Relaxed structures: TiMoSe2Te2

In TiMoSe2Te2, every Ti atom was replaced by V, Zr or Hf. Each began in the structure of TiMoSe2Te2, and the atoms and the lattice relaxed within its symmetry.

TiMoSe2Te2 (P-6m2), relaxed in rVV10 (our DFT code):
{"group": "P-6m2", "cell": {"a": 3.522, "c": 13.686}, "sites": [["Mo", "1e", "2/3", "1/3", 0], ["Se", "2g", 0, 0, 0.1195], ["Te", "2i", "2/3", "1/3", 0.3618], ["Ti", "1b", 0, 0, 0.5]]}

TiMoSe2Te2 (P-6m2), relaxed in r2SCAN+rVV10 (VASP):
{"group": "P-6m2", "cell": {"a": 3.487, "c": 13.641}, "sites": [["Mo", "1e", "2/3", "1/3", 0], ["Se", "2g", 0, 0, 0.1176], ["Te", "2i", "2/3", "1/3", 0.3638], ["Ti", "1b", 0, 0, 0.5]]}

VMoSe2Te2 (P-6m2), spin-polarized, relaxed in rVV10 (our DFT code):
{"group": "P-6m2", "cell": {"a": 3.485, "c": 13.569}, "sites": [["Mo", "1e", "2/3", "1/3", 0], ["Se", "2g", 0, 0, 0.1213], ["Te", "2i", "2/3", "1/3", 0.3667], ["V", "1b", 0, 0, 0.5]]}

VMoSe2Te2 (P-6m2), spin-polarized, relaxed in r2SCAN+rVV10 (VASP):
{"group": "P-6m2", "cell": {"a": 3.442, "c": 13.569}, "sites": [["Mo", "1e", "2/3", "1/3", 0], ["Se", "2g", 0, 0, 0.1192], ["Te", "2i", "2/3", "1/3", 0.3685], ["V", "1b", 0, 0, 0.5]]}

ZrMoSe2Te2 (P-6m2), relaxed in rev-vdW-DF2 (VASP):
{"group": "P-6m2", "cell": {"a": 3.416, "c": 14.279}, "sites": [["Mo", "1e", "2/3", "1/3", 0], ["Se", "2g", 0, 0, 0.1149], ["Te", "2i", "2/3", "1/3", 0.3474], ["Zr", "1b", 0, 0, 0.5]]}

ZrMoSe2Te2 (P-6m2), relaxed in r2SCAN+rVV10 (VASP):
{"group": "P-6m2", "cell": {"a": 3.55, "c": 13.811}, "sites": [["Mo", "1e", "2/3", "1/3", 0], ["Se", "2g", 0, 0, 0.1148], ["Te", "2i", "2/3", "1/3", 0.3548], ["Zr", "1b", 0, 0, 0.5]]}

HfMoSe2Te2 (P-6m2), relaxed in rVV10 (our DFT code):
{"group": "P-6m2", "cell": {"a": 3.596, "c": 13.765}, "sites": [["Hf", "1b", 0, 0, 0.5], ["Mo", "1e", "2/3", "1/3", 0], ["Se", "2g", 0, 0, 0.1172], ["Te", "2i", "2/3", "1/3", 0.3549]]}

HfMoSe2Te2 (P-6m2), relaxed in rev-vdW-DF2 (VASP):
{"group": "P-6m2", "cell": {"a": 3.524, "c": 13.676}, "sites": [["Hf", "1b", 0, 0, 0.5], ["Mo", "1e", "2/3", "1/3", 0], ["Se", "2g", 0, 0, 0.1175], ["Te", "2i", "2/3", "1/3", 0.3538]]}

HfMoSe2Te2 (P-6m2), relaxed in r2SCAN+rVV10 (VASP):
{"group": "P-6m2", "cell": {"a": 3.56, "c": 13.72}, "sites": [["Hf", "1b", 0, 0, 0.5], ["Mo", "1e", "2/3", "1/3", 0], ["Se", "2g", 0, 0, 0.1154], ["Te", "2i", "2/3", "1/3", 0.3576]]}

HfMoSe2Te2 (P-6m2), held on the lattice of TiMoSe2Te2, relaxed in rVV10 (our DFT code):
{"group": "P-6m2", "cell": {"a": 3.522, "c": 13.686}, "sites": [["Hf", "1b", 0, 0, 0.5], ["Mo", "1e", "2/3", "1/3", 0], ["Se", "2g", 0, 0, 0.1191], ["Te", "2i", "2/3", "1/3", 0.3513]]}

HfMoSe2Te2 (P-6m2), held on the lattice of TiMoSe2Te2, relaxed in rev-vdW-DF2 (VASP):
{"group": "P-6m2", "cell": {"a": 3.452, "c": 13.591}, "sites": [["Hf", "1b", 0, 0, 0.5], ["Mo", "1e", "2/3", "1/3", 0], ["Se", "2g", 0, 0, 0.1195], ["Te", "2i", "2/3", "1/3", 0.3484]]}

HfMoSe2Te2 (P-6m2), held on the lattice of TiMoSe2Te2, relaxed in r2SCAN+rVV10 (VASP):
{"group": "P-6m2", "cell": {"a": 3.487, "c": 13.637}, "sites": [["Hf", "1b", 0, 0, 0.5], ["Mo", "1e", "2/3", "1/3", 0], ["Se", "2g", 0, 0, 0.1174], ["Te", "2i", "2/3", "1/3", 0.3542]]}
